Computed properties of CuAg2Al3O6 (C2/m)

CuAg2Al3O6 was derived from CuAlO2 (R-3m) by replacing 66.7% of the Cu by Ag in an ordered pattern.

Method
Structure relaxed by r2SCAN in the program VASP. Also run on that structure: the hybrid HSE06 (VASP). Relaxed separately: PBEsol (VASP).

Computing times, on virtual CPUs of a shared Intel Xeon server
Method | k-points | One run
r2SCAN (VASP) | 6×6×4 | 4.1 min on 4 CPUs
PBEsol (VASP) | 6×6×4 | 2.7 min on 1 CPU
HSE06 (VASP) | 3×3×3 | 5.6 min on 8 CPUs
HSE06+BSE (VASP) | 6×6×5 | 28 min on 16 CPUs
One run is the wall time to compute the 12-atom cell from scratch, at fixed geometry with those k-points, plus any analysis of its bands, orbitals and charges, which differs between methods. The time of a method with +BSE in its name includes its semilocal bands and screening, but not the run whose gap it borrows.

The thermal expansion is from quasi-harmonic theory to first order, for the perfect crystal. Against 74 measured crystals, r2SCAN's mean coefficient was typically 10% off, and one time in ten 30% or more. PBEsol's was no worse, at 9% and 21%. The phonons were computed in supercells, with k-meshes of their own.

Structure
The crystal is monoclinic, C2/m (No. 12), with a = 4.967 Å, b = 8.591 Å, c = 6.192 Å, β = 105.3°. Its sites are O 8j (0.118, 0.335, 0.346), 4i (0.106, 0, 0.326); Al 4h (0, 0.166, 1/2), 2d (0, 1/2, 1/2); Ag 4g (0, 0.334, 0); Cu 2a (0, 0, 0).

Stability
At 0 K, r2SCAN finds no imaginary vibration at the zone centre. Its r2SCAN energy of mixing from CuAlO2 and AgAlO2 in the R-3m structure is +14 meV/atom.

Properties
Method | Band gap (eV) | Formation energy (eV/atom) | Volume per atom (Å³) | Mean linear thermal expansion coefficient at 300 K (10⁻⁶/K)
r2SCAN | 1.92 | −2.255 | 10.62 | 6.82
HSE06 | 3.03 | n/a | n/a | n/a
PBEsol | 1.63 | −2.081 | 10.60 | 7.17

In r2SCAN the gap is indirect. Excitons were added by the Bethe-Salpeter equation (HSE06+BSE, in VASP), on r2SCAN bands moved rigidly to the gap of HSE06. The equation's k-mesh and limited bands can put its refractive index 5% off, or 10% near the absorption edge. HSE06's gap is often 1 to 3 eV too narrow in a wide-gap crystal, and about 1 eV in a thin film, which puts the excitons too low by as much, and an index up to 15% too high. In HSE06+BSE, the mean refractive index at 589 nm is 2.46.